Relaxed structures: CdSe

In CdSe, a fraction x of the Se atoms was replaced by O. Every composition used one cell of 8 atoms with 4 of these sites, and the atoms and the lattice relaxed.

Cd4Se3O (Cm), relaxed in PBEsol (VASP):
{"group": "Cm", "cell": {"a": 15.079, "b": 4.161, "c": 7.123, "beta": 118.07}, "sites": [["Cd", "2a", 0.0029, 0.5, 0.8252], ["Cd", "2a", 0.02, 0, 0.3749], ["Cd", "2a", 0.2199, 0.5, 0.4198], ["Cd", "2a", 0.2539, 0, 0.8742], ["O", "2a", 0.1871, 0, 0.5217], ["Se", "2a", 0.1968, 0.5, 0.0164], ["Se", "2a", 0.4198, 0.5, 0.5931], ["Se", "2a", 0.4532, 0, 0.1284]]}

Cd2SeO (Cm), relaxed in r2SCAN (VASP):
{"group": "Cm", "cell": {"a": 13.406, "b": 4.106, "c": 6.772, "beta": 116.0}, "sites": [["Cd", "2a", 0.0337, 0, 0.5988], ["Cd", "2a", 0.226, 0.5, 0.0595], ["Cd", "2a", 0.2707, 0, 0.6214], ["Cd", "2a", 0.4313, 0, 0.1401], ["O", "2a", 0.2299, 0, 0.9108], ["O", "2a", 0.4143, 0.5, 0.2458], ["Se", "2a", 0.1616, 0.5, 0.3913], ["Se", "2a", 0.486, 0, 0.7859]]}

Cd2SeO (Cm), relaxed in PBEsol (VASP):
{"group": "Cm", "cell": {"a": 13.3, "b": 4.087, "c": 6.744, "beta": 116.25}, "sites": [["Cd", "2a", 0.0331, 0, 0.5986], ["Cd", "2a", 0.2259, 0.5, 0.062], ["Cd", "2a", 0.27, 0, 0.6225], ["Cd", "2a", 0.4321, 0, 0.1375], ["O", "2a", 0.2291, 0, 0.9122], ["O", "2a", 0.4151, 0.5, 0.2441], ["Se", "2a", 0.1616, 0.5, 0.3905], ["Se", "2a", 0.4868, 0, 0.7861]]}

Cd4SeO3 (Cm), relaxed in PBEsol (VASP):
{"group": "Cm", "cell": {"a": 12.261, "b": 3.893, "c": 6.174, "beta": 110.43}, "sites": [["Cd", "2a", 0.0498, 0, 0.3442], ["Cd", "2a", 0.1856, 0, 0.8674], ["Cd", "2a", 0.2806, 0.5, 0.3848], ["Cd", "2a", 0.4621, 0, 0.7947], ["O", "2a", 0.1599, 0.5, 0.0159], ["O", "2a", 0.2341, 0, 0.5385], ["O", "2a", 0.4734, 0.5, 0.6403], ["Se", "2a", 0.4081, 0, 0.1679]]}

CdO (Cmc21), relaxed in r2SCAN (VASP):
{"group": "Cmc2_1", "cell": {"a": 3.666, "b": 6.346, "c": 5.664}, "sites": [["Cd", "4a", 0, 0.3333, 0.5084], ["O", "4a", 0, 0.3333, 0.1148]]}
